Relaxed structures: Ag3NO3Se

In Ag3NO3Se, one N atom in 4 was replaced by Be, B or Sn. All runs used one cell of 32 atoms, in which the atoms and the lattice relaxed.

Be substituting for N in Ag3NO3Se (R3c), 1 in 4, relaxed in r2SCAN:
{"group": "R3", "cell": {"a": 8.355, "c": 24.454}, "sites": [["Ag", "9b", 0.1207, 0.4053, 0.4133], ["Ag", "9b", 0.1228, 0.4074, 0.9202], ["Ag", "9b", 0.1379, 0.7263, 0.1744], ["Ag", "9b", 0.17, 0.7231, 0.6459], ["Be", "3a", 0, 0, 0.0395], ["N", "3a", 0, 0, 0.2909], ["N", "3a", 0, 0, 0.5437], ["N", "3a", 0, 0, 0.7795], ["O", "9b", 0.1838, 0.7252, 0.3071], ["O", "9b", 0.1951, 0.4551, 0.5437], ["O", "9b", 0.1978, 0.7426, 0.8197], ["O", "9b", 0.2076, 0.4523, 0.0549], ["Se", "3a", 0, 0, 0.127], ["Se", "3a", 0, 0, 0.362], ["Se", "3a", 0, 0, 0.6145], ["Se", "3a", 0, 0, 0.8503]]}

Be substituting for N in Ag3NO3Se (R3c), 1 in 4, relaxed in PBEsol:
{"group": "R3", "cell": {"a": 8.254, "c": 24.917}, "sites": [["Ag", "9b", 0.0554, 0.2594, 0.2528], ["Ag", "9b", 0.0604, 0.2576, 0.7481], ["Ag", "9b", 0.0643, 0.847, 0.0235], ["Ag", "9b", 0.0664, 0.8084, 0.4854], ["Be", "3a", 0, 0, 0.9617], ["N", "3a", 0, 0, 0.2204], ["N", "3a", 0, 0, 0.4522], ["N", "3a", 0, 0, 0.7114], ["O", "9b", 0.0518, 0.842, 0.3561], ["O", "9b", 0.0638, 0.8506, 0.8498], ["O", "9b", 0.0647, 0.2146, 0.1235], ["O", "9b", 0.0785, 0.2178, 0.615], ["Se", "3a", 0, 0, 0.1498], ["Se", "3a", 0, 0, 0.3814], ["Se", "3a", 0, 0, 0.6399], ["Se", "3a", 0, 0, 0.8752]]}

Be substituting for N in Ag3NO3Se (R3c), 1 in 4, relaxed in r2SCAN+rVV10:
{"group": "R3", "cell": {"a": 8.287, "c": 23.795}, "sites": [["Ag", "9b", 0.0188, 0.2558, 0.2581], ["Ag", "9b", 0.0408, 0.2607, 0.7454], ["Ag", "9b", 0.0532, 0.8315, 0.0202], ["Ag", "9b", 0.0536, 0.8038, 0.4983], ["Be", "3a", 0, 0, 0.9595], ["N", "3a", 0, 0, 0.2244], ["N", "3a", 0, 0, 0.4574], ["N", "3a", 0, 0, 0.7073], ["O", "9b", 0.0656, 0.8545, 0.3579], ["O", "9b", 0.0824, 0.2145, 0.1239], ["O", "9b", 0.0866, 0.8719, 0.8436], ["O", "9b", 0.1083, 0.2175, 0.6073], ["Se", "3a", 0, 0, 0.1518], ["Se", "3a", 0, 0, 0.3855], ["Se", "3a", 0, 0, 0.6347], ["Se", "3a", 0, 0, 0.8704]]}

Sn substituting for N in Ag3NO3Se (R3c), 1 in 4, relaxed in r2SCAN:
{"group": "R3", "cell": {"a": 8.562, "c": 23.827}, "sites": [["Ag", "9b", 0.0057, 0.6191, 0.6621], ["Ag", "9b", 0.042, 0.2558, 0.2499], ["Ag", "9b", 0.0512, 0.7885, 0.4972], ["Ag", "9b", 0.0668, 0.4837, 0.411], ["N", "3a", 0, 0, 0.2209], ["N", "3a", 0, 0, 0.4703], ["N", "3a", 0, 0, 0.7064], ["O", "9b", 0.0582, 0.2028, 0.1212], ["O", "9b", 0.07, 0.2051, 0.3702], ["O", "9b", 0.0735, 0.2068, 0.6063], ["O", "9b", 0.0805, 0.8739, 0.8491], ["Se", "3a", 0, 0, 0.1473], ["Se", "3a", 0, 0, 0.3981], ["Se", "3a", 0, 0, 0.6338], ["Se", "3a", 0, 0, 0.8784], ["Sn", "3a", 0, 0, 0.9984]]}

Sn substituting for N in Ag3NO3Se (R3c), 1 in 4, relaxed in PBEsol:
{"group": "R3", "cell": {"a": 8.449, "c": 23.9}, "sites": [["Ag", "9b", 0.0028, 0.6187, 0.6604], ["Ag", "9b", 0.0455, 0.2538, 0.2496], ["Ag", "9b", 0.0543, 0.7922, 0.4967], ["Ag", "9b", 0.0698, 0.4925, 0.4115], ["N", "3a", 0, 0, 0.2201], ["N", "3a", 0, 0, 0.471], ["N", "3a", 0, 0, 0.7079], ["O", "9b", 0.0516, 0.2047, 0.1195], ["O", "9b", 0.069, 0.2092, 0.3702], ["O", "9b", 0.0707, 0.2114, 0.6071], ["O", "9b", 0.0772, 0.8674, 0.8503], ["Se", "3a", 0, 0, 0.1459], ["Se", "3a", 0, 0, 0.3978], ["Se", "3a", 0, 0, 0.6344], ["Se", "3a", 0, 0, 0.8804], ["Sn", "3a", 0, 0, 0.0006]]}

Sn substituting for N in Ag3NO3Se (R3c), 1 in 4, relaxed in r2SCAN+rVV10:
{"group": "R3", "cell": {"a": 8.495, "c": 23.502}, "sites": [["Ag", "9b", 0.005, 0.6216, 0.661], ["Ag", "9b", 0.0349, 0.2569, 0.2505], ["Ag", "9b", 0.0508, 0.7855, 0.4966], ["Ag", "9b", 0.0663, 0.4829, 0.4116], ["N", "3a", 0, 0, 0.223], ["N", "3a", 0, 0, 0.4703], ["N", "3a", 0, 0, 0.7061], ["O", "9b", 0.0632, 0.2053, 0.1218], ["O", "9b", 0.0655, 0.2057, 0.3689], ["O", "9b", 0.0829, 0.2098, 0.6044], ["O", "9b", 0.0865, 0.8778, 0.85], ["Se", "3a", 0, 0, 0.1488], ["Se", "3a", 0, 0, 0.3973], ["Se", "3a", 0, 0, 0.6327], ["Se", "3a", 0, 0, 0.8802], ["Sn", "3a", 0, 0, 0.0019]]}
